CoPt3Si8 (Pmmm)

CoPt3Si8 was built from CoNi3Si8 (Pmmm; itself made from NiSi2 by substitution) by replacing Ni by Pt.

The geometry is from PBEsol (VASP, 450 eV cutoff) under symmetry constraints. Values from the machine-learned potential MACE-MPA-0 follow a separate relaxation.

Computing times, on virtual CPUs of a shared server
Method | k-points | One run
PBEsol (VASP) | 8×6×4 | 3.7 min on 1 CPU
r2SCAN+rVV10 (VASP) | 8×6×4 | 6.9 min on 6 CPUs
MACE-MPA-0 | n/a | under 1 s on 1 CPU
One run is the wall time to compute the 12-atom cell from scratch, at fixed geometry with those k-points, plus any analysis of its bands, orbitals and charges, which differs between methods.

The density of states is a broadened average over interpolated bands, and can be 20% or more from the value at the Fermi level itself. The properties listed below are for a state with no moment on Co.

The crystal is orthorhombic (Pmmm). Its primitive cell in POSCAR format:
CoPt3Si8
1.0
3.9372 0 0
0 5.7401 0
0 0 7.9565
Si Co Pt
8 1 3
Direct
0.5 0.7432 0
0.5 0.2568 0
0 0.2369 0.7336
0 0.7631 0.7336
0.5 0.7747 0.5
0.5 0.2253 0.5
0 0.2369 0.2664
0 0.7631 0.2664
0 0 0.5
0 0 0
0.5 0.5 0.7442
0.5 0.5 0.2558

At 0 K, MACE-MPA-0 finds no imaginary vibration in a supercell of 48 atoms.

Property | Method and value
Formation energy (eV/atom) | PBEsol gives −0.544, MACE-MPA-0 gives −0.425
Volume per atom (Å³) | PBEsol gives 14.98, MACE-MPA-0 gives 15.55
Bulk modulus (GPa) | MACE-MPA-0 gives 149
Density of states within 0.4 eV of E_F (states/eV per atom) | PBEsol gives 0.19

It has no band gap in PBEsol.